Relaxed structures: SnGe4Si

One point defect at a time was put into SnGe4Si: Ge-on-Si antisite; Sn-on-Ge antisite (next to 3 Ge and 1 Sn). The perfect cell has 24 atoms. Its lattice was held, and the atoms relaxed.

SnGe4Si (P3m1), relaxed in PBEsol (GPAW):
{"group": "P3m1", "cell": {"a": 4.09, "c": 10.043}, "sites": [["Ge", "1a", 0, 0, 0.0099], ["Ge", "1b", "1/3", "2/3", 0.323], ["Ge", "1b", "1/3", "2/3", 0.5679], ["Ge", "1c", "2/3", "1/3", 0.9309], ["Si", "1a", 0, 0, 0.2501], ["Sn", "1c", "2/3", "1/3", 0.6683]]}

SnGe4Si (P3m1), relaxed in r2SCAN (VASP):
{"group": "P3m1", "cell": {"a": 4.092, "c": 10.056}, "sites": [["Ge", "1a", 0, 0, 0.9898], ["Ge", "1b", "1/3", "2/3", 0.4321], ["Ge", "1b", "1/3", "2/3", 0.6763], ["Ge", "1c", "2/3", "1/3", 0.0692], ["Si", "1a", 0, 0, 0.7502], ["Sn", "1c", "2/3", "1/3", 0.3324]]}

A neutral Ge-on-Si antisite in SnGe4Si (P3m1), 24-atom cell, relaxed in PBEsol (GPAW):
{"group": "P3m1", "cell": {"a": 8.18, "c": 10.043}, "sites": [["Ge", "1a", 0, 0, 0.0059], ["Ge", "1a", 0, 0, 0.2504], ["Ge", "1b", "1/3", "2/3", 0.9323], ["Ge", "1c", "2/3", "1/3", 0.3227], ["Ge", "1c", "2/3", "1/3", 0.5669], ["Ge", "3d", 0.1673, 0.3345, 0.5687], ["Ge", "3d", 0.1689, 0.3378, 0.3243], ["Ge", "3d", 0.3341, 0.167, 0.9298], ["Ge", "3d", 0.5001, 0.0001, 0.0101], ["Si", "3d", 0, 0.5, 0.2501], ["Sn", "1b", "1/3", "2/3", 0.6705], ["Sn", "3d", 0.3339, 0.167, 0.6674]]}

A neutral Ge-on-Si antisite in SnGe4Si (P3m1), 24-atom cell, relaxed in r2SCAN (VASP):
{"group": "P3m1", "cell": {"a": 8.184, "c": 10.056}, "sites": [["Ge", "1a", 0, 0, 0.3233], ["Ge", "1a", 0, 0, 0.5669], ["Ge", "1b", "1/3", "2/3", 0.0062], ["Ge", "1b", "1/3", "2/3", 0.2501], ["Ge", "1c", "2/3", "1/3", 0.932], ["Ge", "3d", 0.1663, 0.3326, 0.9298], ["Ge", "3d", 0.3333, 0.1666, 0.0104], ["Ge", "3d", 0.5005, 0.001, 0.5687], ["Ge", "3d", 0.5022, 0.0044, 0.325], ["Si", "3d", 0.3334, 0.1667, 0.2499], ["Sn", "1c", "2/3", "1/3", 0.6697], ["Sn", "3d", 0.1664, 0.3327, 0.6669]]}

A neutral Sn-on-Ge antisite (next to 3 Ge and 1 Sn) in SnGe4Si (P3m1), 24-atom cell, relaxed in PBEsol (GPAW):
{"group": "P3m1", "cell": {"a": 8.18, "c": 10.043}, "sites": [["Ge", "1a", 0, 0, 0.009], ["Ge", "1c", "2/3", "1/3", 0.3289], ["Ge", "1c", "2/3", "1/3", 0.5719], ["Ge", "3d", 0.1644, 0.3288, 0.5649], ["Ge", "3d", 0.1657, 0.3313, 0.3208], ["Ge", "3d", 0.3336, 0.1668, 0.9314], ["Ge", "3d", 0.5061, 0.0122, 0.0142], ["Si", "1a", 0, 0, 0.2473], ["Si", "3d", 0.5013, 0.0027, 0.253], ["Sn", "1b", "1/3", "2/3", 0.6534], ["Sn", "1b", "1/3", "2/3", 0.9283], ["Sn", "3d", 0.3331, 0.1665, 0.6694]]}

A neutral Sn-on-Ge antisite (next to 3 Ge and 1 Sn) in SnGe4Si (P3m1), 24-atom cell, relaxed in r2SCAN (VASP):
{"group": "P3m1", "cell": {"a": 8.184, "c": 10.056}, "sites": [["Ge", "1b", "1/3", "2/3", 0.3296], ["Ge", "1b", "1/3", "2/3", 0.5719], ["Ge", "1c", "2/3", "1/3", 0.0096], ["Ge", "3d", 0.0005, 0.5002, 0.9315], ["Ge", "3d", 0.1729, 0.3458, 0.0144], ["Ge", "3d", 0.3354, 0.1677, 0.3216], ["Ge", "3d", 0.3376, 0.1688, 0.5649], ["Si", "1c", "2/3", "1/3", 0.2472], ["Si", "3d", 0.1681, 0.3362, 0.2525], ["Sn", "1a", 0, 0, 0.6528], ["Sn", "1a", 0, 0, 0.9282], ["Sn", "3d", 0.5001, 0.0002, 0.6687]]}
